Relaxed structures: Ba2CaNbO6

In Ba2CaNbO6, every O atom was replaced by S or Se. Each began in the structure of Ba2CaNbO6, and the atoms and the lattice relaxed within its symmetry.

Ba2CaNbO6 (C2/m), relaxed in PBEsol (VASP):
{"group": "C2/m", "cell": {"a": 10.308, "b": 5.935, "c": 6.018, "beta": 125.28}, "sites": [["Ba", "4i", 0.249, 0, 0.745], ["Ca", "2a", 0, 0, 0], ["Nb", "2d", 0, 0.5, 0.5], ["O", "4i", 0.2312, 0.5, 0.7945], ["O", "8j", 0.0343, 0.2655, 0.3041]]}

Ba2CaNbS6 (C2/m), unstable to distortion according to a learned potential, relaxed in PBEsol (VASP):
{"group": "C2/m", "cell": {"a": 12.182, "b": 6.577, "c": 7.521, "beta": 124.95}, "sites": [["Ba", "4i", 0.2408, 0, 0.7465], ["Ca", "2a", 0, 0, 0], ["Nb", "2d", 0, 0.5, 0.5], ["S", "4i", 0.2329, 0.5, 0.816], ["S", "8j", 0.0502, 0.2503, 0.3207]]}

Ba2CaNbSe6 (C2/m), unstable to distortion according to a learned potential, relaxed in PBEsol (VASP):
{"group": "C2/m", "cell": {"a": 12.737, "b": 6.66, "c": 8.038, "beta": 125.08}, "sites": [["Ba", "4i", 0.2363, 0, 0.7507], ["Ca", "2a", 0, 0, 0], ["Nb", "2d", 0, 0.5, 0.5], ["Se", "4i", 0.2338, 0.5, 0.8214], ["Se", "8j", 0.0562, 0.2452, 0.3272]]}
